GaAlNSb (Pmc21)

GaAlNSb was modelled from GaAlNP (Pmc21; itself made from GaN by substitution) by replacing P by Sb.

How was it computed?
VASP relaxed the cell in PBEsol, with PBE PAW potentials (N, Al, Ga_d, Sb), a 520 eV cutoff, Gaussian smearing of 0.1 eV. A copy was also relaxed with the machine-learned potential MACE-MPA-0.

Computing times, on virtual CPUs of a shared server
Method | k-points | One run
PBEsol (VASP) | 12×7×7 | 5.1 min on 2 CPUs
MACE-MPA-0 | n/a | 1 s on 1 CPU
One run is the wall time to compute the 8-atom cell from scratch, at fixed geometry with those k-points, plus any analysis of its bands, orbitals and charges, which differs between methods.

The density of states is a broadened average over interpolated bands, and can be 20% or more from the value at the Fermi level itself.

Where are the atoms?
The crystal is orthorhombic, Pmc21 (No. 26), with a = 3.635 Å, b = 6.597 Å, c = 6.074 Å. Its sites are N 2b (1/2, 0.125, 0.872); Al 2b (1/2, 0.102, 0.562); Sb 2a (0, 0.340, 0.372); Ga 2a (0, 0.739, 0.444).

What does the calculation predict?
Property | Method and value
Formation energy (eV/atom) | PBEsol gives −0.271, MACE-MPA-0 gives −0.320
Volume per atom (Å³) | PBEsol gives 18.20, MACE-MPA-0 gives 18.64
Bulk modulus (GPa) | MACE-MPA-0 gives 80
Density of states at E_F (states/eV per atom) | PBEsol gives 0.23

It has no band gap in PBEsol.

What is known of its stability?
At 0 K, MACE-MPA-0 finds no imaginary vibration in a supercell of 32 atoms.